Hexagonal Gd3Y2Zn2 from first principles

The starting structure is that of Y10PdCd3 (P63/mmc), with the Y on one of its sites replaced by Gd, Pd replaced by Zn, and Cd replaced by Zn.

VASP relaxed the atoms and the lattice in PBE+U, with PBE PAW potentials (Zn, Y_sv, Gd), a 520 eV cutoff, Gaussian smearing of 0.1 eV, U = 6 eV on Gd f and 3×3×3 k-points along the computed cell's own vectors. The spins are collinear and spin–orbit coupling is left out, so no moment has an orbital part. An atom's moment is the part within a sphere round it, so the atoms' moments needn't add up to the cell's. In a test, a search of spin orders like the one below ended with antiparallel spins for three in four known antiferromagnets, and with parallel ones for seven in eight ferromagnets.

Computing times, on virtual CPUs of a shared Intel Xeon server
Method | k-points | Work | Runs | Total CPU time
PBE+U (VASP) | 3×3×3 | 1 cell of 28 atoms, relaxed | 7 | 66 h
A total includes any relaxation, mostly from another method's geometry, and further runs for band edges, spin states, other properties or references, whose cells and meshes can differ.

The PBE+U formation energy is against the pure elements, each relaxed by the same method, and has no fitted corrections. In a test on known compounds, such values lay typically 0.05 eV per atom from measured enthalpies, and over 0.18 in one case of ten. It doesn't show whether the crystal is stable against other compounds.

Property | Method and value
Net spin moment of the 28-atom cell | PBE+U gives 94.24 μB
Formation energy | PBE+U gives −0.120 eV/atom
Volume | PBE+U gives 27.81 Å³ per atom

In PBE+U the state given has parallel spins, and no gap or one of under 0.1 eV. Its spins started with sizes of 7 μB on Gd. The crystal was first relaxed from a start with parallel spins, and two other patterns of signs were then tried at that geometry. The first state is the one given. The nearest other had antiparallel spins that cancel, and lay 7 meV per atom of Gd above it. So small a difference leaves the true order open. The relaxation kept the symmetry of the atoms and their starting spins. Any distortions of under 0.02 Å were then averaged out.

The crystal is hexagonal (P63/mmc). Its 28-atom cell in JSON:
{"lattice_angstrom": [[9.5328, 0.0, 0.0], [-4.7664, 8.2557, 0.0], [0.0, 0.0, 9.8958]], "species": ["Zn", "Zn", "Zn", "Zn", "Zn", "Zn", "Zn", "Zn", "Y", "Y", "Y", "Y", "Y", "Y", "Y", "Y", "Gd", "Gd", "Gd", "Gd", "Gd", "Gd", "Gd", "Gd", "Gd", "Gd", "Gd", "Gd"], "fractional": [[0.6667, 0.3333, 0.25], [0.3333, 0.6667, 0.75], [0.112, 0.224, 0.25], [0.776, 0.888, 0.25], [0.112, 0.888, 0.25], [0.888, 0.776, 0.75], [0.224, 0.112, 0.75], [0.888, 0.112, 0.75], [0.4572, 0.9143, 0.25], [0.0857, 0.5428, 0.25], [0.4572, 0.5428, 0.25], [0.5428, 0.0857, 0.75], [0.9143, 0.4572, 0.75], [0.5428, 0.4572, 0.75], [0.0, 0.0, 0.5], [0.0, 0.0, 0.0], [0.7949, 0.5897, 0.4465], [0.4103, 0.2051, 0.4465], [0.7949, 0.2051, 0.4465], [0.2051, 0.4103, 0.5535], [0.5897, 0.7949, 0.5535], [0.2051, 0.7949, 0.5535], [0.2051, 0.4103, 0.9465], [0.5897, 0.7949, 0.9465], [0.2051, 0.7949, 0.9465], [0.7949, 0.5897, 0.0535], [0.4103, 0.2051, 0.0535], [0.7949, 0.2051, 0.0535]]}

Spin moments in μB, in the same order of atoms:
PBE+U: 0.08 0.08 0.01 0.01 0.01 0.01 0.01 0.01 0.08 0.08 0.08 0.08 0.08 0.08 0.27 0.27 7.08 7.08 7.08 7.08 7.08 7.08 7.08 7.08 7.08 7.08 7.08 7.08